Relaxed structures: SrPdF4

In SrPdF4, one Sr atom in 4 was replaced by K or Pb. All runs used one cell of 24 atoms, in which the atoms and the lattice relaxed.

SrPdF4 (I4/mcm), relaxed in r2SCAN:
{"group": "I4/mcm", "cell": {"a": 5.827, "c": 10.678}, "sites": [["F", "16l", 0.1698, 0.3302, 0.3681], ["Pd", "4d", 0, 0.5, 0], ["Sr", "4a", 0, 0, 0.25]]}

SrPdF4 (I4/mcm), relaxed in PBEsol:
{"group": "I4/mcm", "cell": {"a": 5.823, "c": 10.571}, "sites": [["F", "16l", 0.169, 0.331, 0.3675], ["Pd", "4d", 0, 0.5, 0], ["Sr", "4a", 0, 0, 0.25]]}

SrPdF4 (I4/mcm), relaxed in r2SCAN+rVV10:
{"group": "I4/mcm", "cell": {"a": 5.791, "c": 10.636}, "sites": [["F", "16l", 0.1707, 0.3293, 0.368], ["Pd", "4d", 0, 0.5, 0], ["Sr", "4a", 0, 0, 0.25]]}

SrPdF4 (I4/mcm), relaxed in HSE06:
{"group": "I4/mcm", "cell": {"a": 5.851, "c": 10.739}, "sites": [["F", "16l", 0.1683, 0.3317, 0.369], ["Pd", "4d", 0, 0.5, 0], ["Sr", "4a", 0, 0, 0.25]]}

K substituting for Sr in SrPdF4 (I4/mcm), 1 in 4, spin-polarized, relaxed in r2SCAN:
{"group": "C222", "cell": {"a": 8.22, "b": 10.81, "c": 8.27}, "sites": [["F", "8l", 0.0699, 0.1312, 0.2642], ["F", "8l", 0.0868, 0.3847, 0.2542], ["F", "8l", 0.236, 0.3752, 0.9189], ["F", "8l", 0.2451, 0.3796, 0.5794], ["K", "2a", 0, 0, 0], ["Pd", "4k", 0.25, 0.25, 0.2574], ["Pd", "4k", 0.25, 0.25, 0.7497], ["Sr", "2b", 0, 0.5, 0], ["Sr", "2c", 0, 0.5, 0.5], ["Sr", "2d", 0, 0, 0.5]]}

K substituting for Sr in SrPdF4 (I4/mcm), 1 in 4, spin-polarized, relaxed in PBEsol:
{"group": "C222", "cell": {"a": 8.257, "b": 10.679, "c": 8.278}, "sites": [["F", "8l", 0.0735, 0.1291, 0.2649], ["F", "8l", 0.0872, 0.3847, 0.2548], ["F", "8l", 0.2351, 0.376, 0.9181], ["F", "8l", 0.2447, 0.3801, 0.5801], ["K", "2a", 0, 0, 0], ["Pd", "4k", 0.25, 0.25, 0.2586], ["Pd", "4k", 0.25, 0.25, 0.7496], ["Sr", "2b", 0, 0.5, 0], ["Sr", "2c", 0, 0.5, 0.5], ["Sr", "2d", 0, 0, 0.5]]}

K substituting for Sr in SrPdF4 (I4/mcm), 1 in 4, spin-polarized, relaxed in r2SCAN+rVV10:
{"group": "C222", "cell": {"a": 8.156, "b": 10.766, "c": 8.208}, "sites": [["F", "8l", 0.0679, 0.1316, 0.2632], ["F", "8l", 0.0859, 0.3851, 0.2537], ["F", "8l", 0.237, 0.3753, 0.9205], ["F", "8l", 0.2455, 0.3797, 0.5784], ["K", "2a", 0, 0, 0], ["Pd", "4k", 0.25, 0.25, 0.2565], ["Pd", "4k", 0.25, 0.25, 0.75], ["Sr", "2b", 0, 0.5, 0], ["Sr", "2c", 0, 0.5, 0.5], ["Sr", "2d", 0, 0, 0.5]]}

K substituting for Sr in SrPdF4 (I4/mcm), 1 in 4, spin-polarized, relaxed in HSE06:
{"group": "C222", "cell": {"a": 8.221, "b": 10.872, "c": 8.375}, "sites": [["F", "8l", 0.0672, 0.1344, 0.2676], ["F", "8l", 0.0893, 0.3853, 0.2555], ["F", "8l", 0.234, 0.3745, 0.9135], ["F", "8l", 0.2437, 0.3791, 0.5839], ["K", "2a", 0, 0, 0], ["Pd", "4k", 0.25, 0.25, 0.2596], ["Pd", "4k", 0.25, 0.25, 0.749], ["Sr", "2b", 0, 0.5, 0], ["Sr", "2c", 0, 0.5, 0.5], ["Sr", "2d", 0, 0, 0.5]]}

Pb substituting for Sr in SrPdF4 (I4/mcm), 1 in 4, relaxed in r2SCAN:
{"group": "C222", "cell": {"a": 8.264, "b": 10.706, "c": 8.266}, "sites": [["F", "8l", 0.0792, 0.1197, 0.2528], ["F", "8l", 0.0818, 0.3825, 0.2504], ["F", "8l", 0.247, 0.381, 0.9182], ["F", "8l", 0.2495, 0.3818, 0.5793], ["Pb", "2a", 0, 0, 0], ["Pd", "4k", 0.25, 0.25, 0.2511], ["Pd", "4k", 0.25, 0.25, 0.7483], ["Sr", "2b", 0, 0.5, 0], ["Sr", "2c", 0, 0.5, 0.5], ["Sr", "2d", 0, 0, 0.5]]}

Pb substituting for Sr in SrPdF4 (I4/mcm), 1 in 4, relaxed in PBEsol:
{"group": "C222", "cell": {"a": 8.258, "b": 10.607, "c": 8.26}, "sites": [["F", "8l", 0.0798, 0.1193, 0.2528], ["F", "8l", 0.0826, 0.3831, 0.2504], ["F", "8l", 0.247, 0.3814, 0.9174], ["F", "8l", 0.2495, 0.3824, 0.5799], ["Pb", "2a", 0, 0, 0], ["Pd", "4k", 0.25, 0.25, 0.251], ["Pd", "4k", 0.25, 0.25, 0.7481], ["Sr", "2b", 0, 0.5, 0], ["Sr", "2c", 0, 0.5, 0.5], ["Sr", "2d", 0, 0, 0.5]]}

Pb substituting for Sr in SrPdF4 (I4/mcm), 1 in 4, relaxed in r2SCAN+rVV10:
{"group": "C222", "cell": {"a": 8.213, "b": 10.664, "c": 8.215}, "sites": [["F", "8l", 0.0781, 0.1197, 0.2528], ["F", "8l", 0.081, 0.3827, 0.2503], ["F", "8l", 0.247, 0.381, 0.9191], ["F", "8l", 0.2495, 0.382, 0.5784], ["Pb", "2a", 0, 0, 0], ["Pd", "4k", 0.25, 0.25, 0.251], ["Pd", "4k", 0.25, 0.25, 0.7483], ["Sr", "2b", 0, 0.5, 0], ["Sr", "2c", 0, 0.5, 0.5], ["Sr", "2d", 0, 0, 0.5]]}

Pb substituting for Sr in SrPdF4 (I4/mcm), 1 in 4, relaxed in HSE06:
{"group": "C222", "cell": {"a": 8.305, "b": 10.768, "c": 8.306}, "sites": [["F", "8l", 0.0809, 0.1204, 0.2532], ["F", "8l", 0.0833, 0.3815, 0.2506], ["F", "8l", 0.2466, 0.3802, 0.9168], ["F", "8l", 0.2492, 0.3809, 0.5811], ["Pb", "2a", 0, 0, 0], ["Pd", "4k", 0.25, 0.25, 0.2515], ["Pd", "4k", 0.25, 0.25, 0.7485], ["Sr", "2b", 0, 0.5, 0], ["Sr", "2c", 0, 0.5, 0.5], ["Sr", "2d", 0, 0, 0.5]]}
